Relaxed structures: NbWSSe3

Biaxial strain was applied to NbWSSe3 in the (0001) plane. Positive strain is tensile. The atoms and the rest of the lattice relaxed, so that the only stress is the imposed one.

NbWSSe3 (P3m1), -1% biaxial strain in the (0001) plane, relaxed in r2SCAN+D3(BJ) (VASP):
{"group": "P3m1", "cell": {"a": 3.314, "c": 12.777}, "sites": [["Nb", "1c", "2/3", "1/3", 0.2586], ["S", "1a", 0, 0, 0.3783], ["Se", "1a", 0, 0, 0.1231], ["Se", "1c", "2/3", "1/3", 0.6169], ["Se", "1c", "2/3", "1/3", 0.8765], ["W", "1a", 0, 0, 0.7467]]}

NbWSSe3 (P3m1), -1% biaxial strain in the (0001) plane, relaxed in PBE+D3(BJ) (GPAW):
{"group": "P3m1", "cell": {"a": 3.285, "c": 12.492}, "sites": [["Nb", "1c", "2/3", "1/3", 0.2586], ["S", "1a", 0, 0, 0.3822], ["Se", "1a", 0, 0, 0.1186], ["Se", "1c", "2/3", "1/3", 0.6123], ["Se", "1c", "2/3", "1/3", 0.8815], ["W", "1a", 0, 0, 0.7469]]}

NbWSSe3 (P3m1), +1% biaxial strain in the (0001) plane, relaxed in r2SCAN+D3(BJ) (VASP):
{"group": "P3m1", "cell": {"a": 3.381, "c": 12.696}, "sites": [["Nb", "1c", "2/3", "1/3", 0.2585], ["S", "1a", 0, 0, 0.3771], ["Se", "1a", 0, 0, 0.1237], ["Se", "1c", "2/3", "1/3", 0.6181], ["Se", "1c", "2/3", "1/3", 0.8757], ["W", "1a", 0, 0, 0.7469]]}

NbWSSe3 (P3m1), +2% biaxial strain in the (0001) plane, relaxed in r2SCAN+D3(BJ) (VASP):
{"group": "P3m1", "cell": {"a": 3.415, "c": 12.656}, "sites": [["Nb", "1c", "2/3", "1/3", 0.2585], ["S", "1a", 0, 0, 0.3764], ["Se", "1a", 0, 0, 0.124], ["Se", "1c", "2/3", "1/3", 0.6187], ["Se", "1c", "2/3", "1/3", 0.8753], ["W", "1a", 0, 0, 0.747]]}

NbWSSe3 (P3m1), +2% biaxial strain in the (0001) plane, other dimensions held, relaxed in r2SCAN+D3(BJ) (VASP):
{"group": "P3m1", "cell": {"a": 3.415, "c": 12.734}, "sites": [["Nb", "1c", "2/3", "1/3", 0.2584], ["S", "1a", 0, 0, 0.3757], ["Se", "1a", 0, 0, 0.1246], ["Se", "1c", "2/3", "1/3", 0.6195], ["Se", "1c", "2/3", "1/3", 0.8747], ["W", "1a", 0, 0, 0.7471]]}

NbWSSe3 (P3m1), +2% biaxial strain in the (0001) plane, other dimensions held, relaxed in PBE+D3(BJ) (GPAW):
{"group": "P3m1", "cell": {"a": 3.385, "c": 12.456}, "sites": [["Nb", "1c", "2/3", "1/3", 0.2585], ["S", "1a", 0, 0, 0.3793], ["Se", "1a", 0, 0, 0.1205], ["Se", "1c", "2/3", "1/3", 0.6151], ["Se", "1c", "2/3", "1/3", 0.8793], ["W", "1a", 0, 0, 0.7473]]}
